Relaxed structures: La2Pt3Al4Sn

One point defect at a time was put into La2Pt3Al4Sn: Al vacancy (site 3 of 3); Al-on-Pt antisite (4-fold site). The perfect cell has 30 atoms. Its lattice was held, and the atoms relaxed.

La2Pt3Al4Sn (P-4m2), relaxed in r2SCAN:
{"group": "P-4m2", "cell": {"a": 4.382, "c": 10.622}, "sites": [["Al", "1c", 0.5, 0.5, 0.5], ["Al", "1d", 0, 0, 0.5], ["Al", "2g", 0, 0.5, 0.1474], ["La", "2g", 0, 0.5, 0.7428], ["Pt", "1a", 0, 0, 0], ["Pt", "2g", 0, 0.5, 0.3777], ["Sn", "1b", 0.5, 0.5, 0]]}

La2Pt3Al4Sn (P-4m2), relaxed in PBEsol:
{"group": "P-4m2", "cell": {"a": 4.333, "c": 10.633}, "sites": [["Al", "1c", 0.5, 0.5, 0.5], ["Al", "1d", 0, 0, 0.5], ["Al", "2g", 0, 0.5, 0.1479], ["La", "2g", 0, 0.5, 0.7421], ["Pt", "1a", 0, 0, 0], ["Pt", "2g", 0, 0.5, 0.3768], ["Sn", "1b", 0.5, 0.5, 0]]}

A neutral Al vacancy (site 3 of 3) in La2Pt3Al4Sn (P-4m2), 30-atom cell, relaxed in r2SCAN:
29
Lattice="4.382 4.382 0 -4.382 8.7641 0 0 0 10.6216" pbc="T T T"
Pt 0.006 4.513 0.126
Pt 0 8.764 0.057
Pt -0.006 13.015 0.126
Al 2.191 4.382 1.532
Al 2.151 8.664 1.499
Al -2.151 8.864 1.499
La -0.05 6.58 2.673
La 0.05 10.949 2.673
La 0 2.191 2.858
Pt 2.191 4.382 4.016
Pt -2.185 8.76 3.985
Pt 2.185 8.768 3.985
Al -0.019 4.501 5.3
Al -2.191 6.573 5.331
Al 2.083 6.602 5.299
Al 0 8.764 5.343
Al -2.083 10.926 5.299
Al 0.019 13.027 5.3
Pt 0 2.191 6.366
Pt -0.012 6.61 6.727
Pt 0.012 10.918 6.727
La 2.191 4.382 7.819
La -2.087 4.406 7.926
La -2.295 8.74 7.926
Al 0.162 6.646 9.226
Al -0.162 10.883 9.226
Sn 1.657 2.243 10.403
Sn 2.725 6.521 10.403
Sn -2.191 6.573 10.617

A neutral Al vacancy (site 3 of 3) in La2Pt3Al4Sn (P-4m2), 30-atom cell, relaxed in PBEsol:
29
Lattice="4.3334 4.3334 0 -4.3334 8.6669 0 0 0 10.6335" pbc="T T T"
Sn -2.167 6.5 0.002
Pt -0.007 4.476 0.121
Pt 0 8.667 0.059
Pt 0.007 12.857 0.121
Al 2.167 4.333 1.504
Al 2.111 8.555 1.512
Al -2.111 8.779 1.512
La -0.048 6.487 2.702
La 0.048 10.847 2.702
La 0 2.167 2.818
Pt -2.162 4.324 3.989
Pt 2.167 4.333 3.984
Pt -2.171 8.676 3.989
Al 0.001 4.394 5.317
Al -2.167 6.5 5.331
Al 2.116 6.508 5.318
Al 0 8.667 5.343
Al -2.116 10.826 5.318
Al -0.001 12.94 5.317
Pt 0 2.167 6.542
Pt 0 6.522 6.724
Pt 0 10.811 6.724
La 2.167 4.333 7.846
La -2.067 4.376 7.919
La -2.266 8.625 7.919
Al 0.165 6.585 9.219
Al -0.165 10.749 9.219
Sn 1.615 2.204 10.367
Sn 2.719 6.463 10.367

A neutral Al-on-Pt antisite (4-fold site) in La2Pt3Al4Sn (P-4m2), 30-atom cell, relaxed in r2SCAN:
{"group": "C222", "cell": {"a": 6.197, "b": 18.591, "c": 10.622}, "sites": [["Al", "2a", 0, 0, 0], ["Al", "2c", 0, 0.5, 0.5], ["Al", "2d", 0, 0, 0.5], ["Al", "4h", 0, 0.1662, 0.5], ["Al", "4h", 0, 0.3345, 0.5], ["Al", "4k", 0.25, 0.25, 0.1503], ["Al", "8l", 0.2312, 0.4101, 0.849], ["La", "4k", 0.25, 0.25, 0.7388], ["La", "8l", 0.2409, 0.082, 0.2583], ["Pt", "4g", 0, 0.3314, 0], ["Pt", "4k", 0.25, 0.25, 0.3799], ["Pt", "8l", 0.2496, 0.4168, 0.6216], ["Sn", "2b", 0, 0.5, 0], ["Sn", "4g", 0, 0.1684, 0]]}

A neutral Al-on-Pt antisite (4-fold site) in La2Pt3Al4Sn (P-4m2), 30-atom cell, relaxed in PBEsol:
{"group": "C222", "cell": {"a": 6.128, "b": 18.385, "c": 10.633}, "sites": [["Al", "2a", 0, 0, 0], ["Al", "2c", 0, 0.5, 0.5], ["Al", "2d", 0, 0, 0.5], ["Al", "4h", 0, 0.1661, 0.5], ["Al", "4h", 0, 0.3346, 0.5], ["Al", "4k", 0.25, 0.25, 0.1514], ["Al", "8l", 0.2302, 0.4098, 0.8485], ["La", "4k", 0.25, 0.25, 0.7378], ["La", "8l", 0.2407, 0.0819, 0.2588], ["Pt", "4g", 0, 0.331, 0], ["Pt", "4k", 0.25, 0.25, 0.3794], ["Pt", "8l", 0.2497, 0.417, 0.6225], ["Sn", "2b", 0, 0.5, 0], ["Sn", "4g", 0, 0.1686, 0]]}
